Crystal record: Ca2SrMgSi2 (Pmc21)

This crystal was built from CaMgSi (Pnma) by making a 1 + 1 superlattice of Mg and Sr (010) planes.

Structure relaxed by PBE in the program GPAW. Also run on that structure: rSCAN (Quantum ESPRESSO). Relaxed separately: the machine-learned potential PET-OMat-S+D3(BJ).

Computing times, on virtual CPUs of a shared server
Method | k-points | One run
PBE (GPAW) | 5×3×3 | 2.8 min on 4 CPUs
rSCAN (Quantum ESPRESSO) | 5×3×3 | not given
PET-OMat-S+D3(BJ) | n/a | under 1 s on 1 CPU
One run is the wall time to compute the 12-atom cell from scratch, at fixed geometry with those k-points, plus any analysis of its bands, orbitals and charges, which differs between methods.

Method | Band gap (eV) | Formation energy (eV/atom) | Volume per atom (Å³) | Bulk modulus (GPa)
PBE | 0.24 | −0.372 | 27.05 | n/a
PET-OMat-S+D3(BJ) | n/a | −0.411 | 25.52 | 39
rSCAN | 0.35 | n/a | n/a | n/a

At 0 K, PET-OMat-S+D3(BJ) finds no imaginary vibration in a supercell of 24 atoms.

The crystal is orthorhombic (Pmc21). Its primitive cell in extended XYZ format, in Å:
12
Lattice="0 0 -4.7165 0 -7.5789 0 -9.0791 0 0" pbc="T T T"
Sr -5.273 -1.137 -1.179
Sr -8.345 -4.926 -1.179
Mg -0.695 -2.714 -3.537
Mg -3.845 -6.503 -3.537
Si -1.172 -5.526 -3.537
Si -5.25 -5.625 -1.179
Si -3.368 -1.736 -3.537
Si -8.369 -1.835 -1.179
Ca -7.843 -0.01 -3.537
Ca -1.803 -0.147 -1.179
Ca -5.776 -3.8 -3.537
Ca -2.736 -3.936 -1.179